Relaxed structures: W3Mo2

Films of W3Mo2 with (100) faces were cut to different thicknesses. Each has the bulk's composition, and bare surfaces. Indices refer to the conventional cell of the ordered crystal (C2/m). On the cubic axes of the simpler crystal in which Mo and W aren't told apart, (100) is of the type {210}. The in-plane lattice was held at the bulk's, and all atoms relaxed.

The (100) surface of W3Mo2 (C2/m), 3.5 Å film, relaxed in PBEsol (GPAW):
5
Lattice="7.0327 0 0 0 3.1416 0 0 0 15.8179" pbc="T T F"
Mo 1.064 0 6.854
W 5.677 1.571 7.149
W 3.517 0 7.909
W 1.357 1.571 8.669
Mo 5.97 0 8.964

The (100) surface of W3Mo2 (C2/m), 7.0 Å film, relaxed in PBEsol (GPAW):
10
Lattice="7.0327 0 0 0 3.1416 0 0 0 19.3366" pbc="T T F"
Mo 0.633 0 6.695
W 5.684 1.571 7.261
W 3.565 0 7.91
W 1.424 1.571 8.585
Mo 6.331 0 9.373
Mo 4.22 1.571 9.964
W 2.095 0 10.752
W 6.986 1.571 11.427
W 4.867 0 12.076
Mo 2.885 1.571 12.641

The (100) surface of W3Mo2 (C2/m), 10.6 Å film, relaxed in PBEsol (GPAW):
15
Lattice="7.0327 0 0 0 3.1416 0 0 0 22.8554" pbc="T T F"
Mo 0.615 0 6.681
W 5.68 1.571 7.288
W 3.54 0 7.917
W 1.416 1.571 8.589
Mo 6.309 0 9.346
Mo 4.199 1.571 10.009
W 2.102 0 10.728
W 0.001 1.571 11.428
W 4.933 0 12.127
Mo 2.836 1.571 12.846
Mo 0.726 0 13.51
W 5.619 1.571 14.267
W 3.495 0 14.939
W 1.355 1.571 15.568
Mo 6.42 0 16.174
